Relaxed structures: MgMnMo2N4

Films of MgMnMo2N4 with (11-20) faces were cut to different thicknesses. Each has the bulk's composition, and bare surfaces. The in-plane lattice was held at the bulk's, and all atoms relaxed.

MgMnMo2N4 (P-3m1), spin-polarized, relaxed in PBEsol:
{"group": "P-3m1", "cell": {"a": 2.856, "c": 10.6}, "sites": [["Mg", "1b", 0, 0, 0.5], ["Mn", "1a", 0, 0, 0], ["Mo", "2c", 0, 0, 0.2435], ["N", "2d", "1/3", "2/3", 0.1154], ["N", "2d", "1/3", "2/3", 0.3666]]}

The (11-20) surface of MgMnMo2N4 (P-3m1), 4.3 Å film, spin-polarized, relaxed in PBEsol:
24
Lattice="10.6004 0 0 0 4.9463 0 0 0 15.8557" pbc="T T F"
Mg 5.3 2.473 6.48
N 6.702 0.926 6.563
N 9.444 0.928 6.617
Mo 8.035 2.281 6.627
Mo 2.566 2.666 6.627
N 1.157 4.018 6.617
N 3.898 4.021 6.563
Mn 0 2.473 6.68
Mn 0 0 7.928
Mo 2.575 0.03 7.928
Mg 5.3 0 7.928
N 1.237 1.59 7.928
N 3.87 1.605 7.928
N 6.731 3.341 7.928
N 9.363 3.356 7.928
Mo 8.026 4.916 7.928
N 9.444 0.928 9.239
Mo 8.035 2.281 9.228
Mn 0 2.473 9.176
Mo 2.566 2.666 9.228
N 1.157 4.018 9.239
N 6.702 0.926 9.293
N 3.898 4.021 9.293
Mg 5.3 2.473 9.375

The (11-20) surface of MgMnMo2N4 (P-3m1), 5.7 Å film, spin-polarized, relaxed in PBEsol:
32
Lattice="10.6004 0 0 0 4.9463 0 0 0 17.2836" pbc="T T F"
N 6.71 0.96 6.516
Mg 5.3 2.473 6.53
N 3.89 3.986 6.516
N 9.443 0.933 6.632
Mn 0 2.473 6.591
N 1.158 4.014 6.632
Mo 8.064 2.34 6.651
Mo 2.537 2.606 6.651
Mg 5.3 0 7.769
Mn 0 0 7.853
Mo 8.004 0.015 7.884
N 3.875 1.618 7.912
N 6.726 3.328 7.912
Mo 2.597 4.931 7.884
N 1.262 1.616 7.956
N 9.338 3.331 7.956
N 9.338 0.858 9.327
N 1.262 4.089 9.327
N 6.726 0.855 9.372
Mn 0 2.473 9.43
Mo 2.597 2.458 9.4
Mo 8.004 2.488 9.4
N 3.875 4.091 9.372
Mg 5.3 2.473 9.514
Mo 2.537 0.133 10.632
Mo 8.064 4.813 10.632
Mn 0 0 10.692
N 1.158 1.54 10.652
N 9.443 3.406 10.652
Mg 5.3 0 10.753
N 3.89 1.513 10.768
N 6.71 3.434 10.768

The (11-20) surface of MgMnMo2N4 (P-3m1), 7.1 Å film, spin-polarized, relaxed in PBEsol:
40
Lattice="10.6004 0 0 0 4.9463 0 0 0 18.7114" pbc="T T F"
N 6.715 0.957 6.512
Mg 5.3 2.473 6.463
N 3.885 3.989 6.512
Mo 8.064 2.322 6.637
Mn 0 2.473 6.587
Mo 2.536 2.624 6.637
N 9.453 0.922 6.656
N 1.148 4.024 6.656
Mg 5.3 0 7.778
Mn 0 0 7.889
Mo 2.583 0.011 7.901
N 3.878 1.629 7.902
N 6.722 3.317 7.902
Mo 8.018 4.935 7.901
N 1.251 1.627 7.967
N 9.349 3.319 7.967
N 6.721 0.814 9.356
N 9.353 0.824 9.356
Mn 0 2.473 9.356
Mo 2.603 2.457 9.356
Mg 5.3 2.473 9.356
Mo 7.997 2.49 9.356
N 1.248 4.122 9.356
N 3.88 4.133 9.356
N 1.251 1.627 10.745
N 9.349 3.319 10.745
Mn 0 0 10.822
Mo 2.583 0.011 10.81
N 3.878 1.629 10.81
N 6.722 3.317 10.81
Mo 8.018 4.935 10.81
Mg 5.3 0 10.934
N 9.453 0.922 12.055
Mo 8.064 2.322 12.074
Mn 0 2.473 12.124
Mo 2.536 2.624 12.074
N 1.148 4.024 12.055
N 6.715 0.957 12.199
Mg 5.3 2.473 12.249
N 3.885 3.989 12.199
